Relaxed structures: SrIrRhO6

One point defect at a time was put into SrIrRhO6: O vacancy; Sr interstitial; H interstitial. The perfect cell has 27 atoms. Its lattice was held, and the atoms relaxed.

SrIrRhO6 (P312), spin-polarized, relaxed in r2SCAN:
{"group": "P312", "cell": {"a": 5.237, "c": 5.234}, "sites": [["Ir", "1f", "2/3", "1/3", 0.5], ["O", "6l", 0.3818, 0.0068, 0.7009], ["Rh", "1d", "1/3", "2/3", 0.5], ["Sr", "1a", 0, 0, 0]]}

A neutral O vacancy in SrIrRhO6 (P312), 27-atom cell, spin-polarized, relaxed in r2SCAN:
26
Lattice="5.2369 0 5.2345 -2.6184 4.5353 5.2345 -2.6184 -4.5353 5.2345" pbc="T T T"
O -0.951 -1.664 3.672
O -1.058 1.664 3.715
Sr -0.087 0.014 5.325
O 1.043 -1.835 6.672
O 1.038 1.801 6.702
O 3.282 0.062 6.768
O -1.688 2.855 6.849
O -1.66 -2.852 6.854
O -1.892 0.015 6.926
Ir 0.047 -3.056 7.804
Rh 2.634 -1.519 7.811
Ir 2.594 1.538 7.818
Rh 0.005 3.109 7.81
Rh -2.623 -1.574 7.924
Ir -2.605 1.52 7.916
O 1.861 0.035 8.788
O 1.642 -2.877 8.853
O -1.009 1.853 8.944
O 1.639 2.856 8.88
O -0.977 -1.983 8.982
O -3.191 0.022 8.981
Sr -0.024 0 10.431
Sr -5.198 -0.008 10.461
O -2.063 0.043 11.912
O 0.962 -1.663 12.064
O 1.048 1.624 12.069

A neutral O vacancy in SrIrRhO6 (P312), 27-atom cell, spin-polarized, relaxed in PBEsol (doubtful):
26
Lattice="5.2345 0 5.1579 -2.6172 4.5332 5.1579 -2.6172 -4.5332 5.1579" pbc="T T T"
O -0.996 -1.7 3.652
O -1.084 1.722 3.675
Sr -0.072 0.027 5.219
O 1.038 -1.822 6.601
O 3.176 0.024 6.635
O 1.074 1.846 6.573
O -1.67 2.844 6.733
O -1.707 -2.988 6.838
O -1.894 -0.001 6.796
Ir 0.025 -3.1 7.677
Rh 2.614 -1.524 7.718
Ir 2.588 1.534 7.701
Rh 0.005 3.124 7.68
Rh -2.611 -1.543 7.817
Ir -2.597 1.524 7.799
O 1.62 -2.884 8.733
O 1.929 0.025 8.705
O 1.617 2.859 8.742
O -0.961 -1.914 8.826
O -1.004 1.888 8.815
O -3.145 0.025 8.863
Sr 0.017 0.002 10.285
Sr 2.605 4.51 10.315
O -2.028 0.04 11.697
O 1.019 -1.698 11.878
O 1.063 1.693 11.87

A neutral Sr interstitial in SrIrRhO6 (P312), 27-atom cell, spin-polarized, relaxed in r2SCAN:
28
Lattice="5.2369 0 5.2345 -2.6184 4.5353 5.2345 -2.6184 -4.5353 5.2345" pbc="T T T"
O -0.888 -1.659 3.646
O 2.25 -0.197 3.833
O -1.326 1.839 3.813
Sr 0.062 0.154 5.005
Sr -1.848 -3.063 5.337
O 1.073 1.744 6.523
O -1.736 2.804 6.723
O 3.316 -0.014 6.765
O 0.844 -1.732 6.89
O -1.84 -0.073 6.881
O -1.888 -3.261 7.602
Ir 2.642 1.549 7.615
Rh 0 3.065 7.602
Rh 2.546 -1.465 7.86
Ir -2.522 1.465 7.857
Ir -0.019 -3.055 8.081
Rh -2.646 -1.527 8.087
O 1.884 3.276 8.097
O 1.923 0.153 8.815
O -0.84 1.646 8.823
O 1.66 -2.852 8.945
O -3.263 0.095 8.979
O -0.969 -1.786 9.166
Sr 1.657 3.071 10.358
Sr -0.105 -0.147 10.712
O 1.306 -1.852 11.861
O -2.255 0.24 11.878
O 0.982 1.583 12.092

A neutral H interstitial in SrIrRhO6 (P312), 27-atom cell, spin-polarized, relaxed in r2SCAN:
28
Lattice="5.2369 0 5.2345 -2.6184 4.5353 5.2345 -2.6184 -4.5353 5.2345" pbc="T T T"
O -0.972 -1.757 3.57
O 1.915 0.03 3.59
O -0.966 1.61 3.573
Sr -2.534 -4.381 5.187
Sr 0.003 -0.059 5.184
O -1.587 -2.833 6.721
O 0.999 -1.777 6.716
O -1.943 0.007 6.716
O 3.239 0.008 6.672
O -1.628 2.822 6.717
O 1.011 1.64 6.807
Ir -0.003 -3.043 7.79
Rh -2.621 -1.521 7.786
Rh 2.631 -1.537 7.754
Ir 2.647 1.443 7.791
Ir -2.592 1.494 7.75
Rh -0.021 3.003 7.811
O -0.948 -1.706 8.814
O -3.291 0.041 8.809
O 1.599 -2.802 8.85
O 2.027 -0.029 8.873
O -1.01 1.643 8.85
O 1.678 2.817 9.044
H 1.411 2.352 9.863
Sr -0.032 -0.087 10.404
O 1.066 1.738 11.852
O 0.924 -1.677 12.046
O -1.922 0.01 12.026

A neutral H interstitial in SrIrRhO6 (P312), 27-atom cell, spin-polarized, relaxed in PBEsol (doubtful):
28
Lattice="5.2345 0 5.1579 -2.6172 4.5332 5.1579 -2.6172 -4.5332 5.1579" pbc="T T T"
O -0.945 -1.727 3.492
O 1.973 0.01 3.558
O -1.011 1.681 3.552
Sr -2.515 -4.378 5.125
Sr 0.004 -0.032 5.096
O -1.572 -2.77 6.621
O 0.986 -1.769 6.611
O -1.979 -0.007 6.609
O 3.242 0.013 6.568
O -1.574 2.78 6.567
O 1.027 1.681 6.699
Rh 2.642 -1.537 7.618
Ir -2.595 1.511 7.613
Ir 0.011 -3.036 7.68
Rh -2.636 -1.512 7.678
Ir 2.617 1.422 7.703
Rh -0.023 2.987 7.71
O 1.631 -2.827 8.691
O -0.991 -1.763 8.726
O -3.264 0.032 8.675
O -1.034 1.683 8.75
O 2.023 -0.058 8.765
O 1.648 2.796 8.95
H 1.386 2.347 9.811
Sr -0.043 -0.116 10.29
O 1.084 1.786 11.59
O 0.962 -1.738 11.818
O -1.974 -0.009 11.82
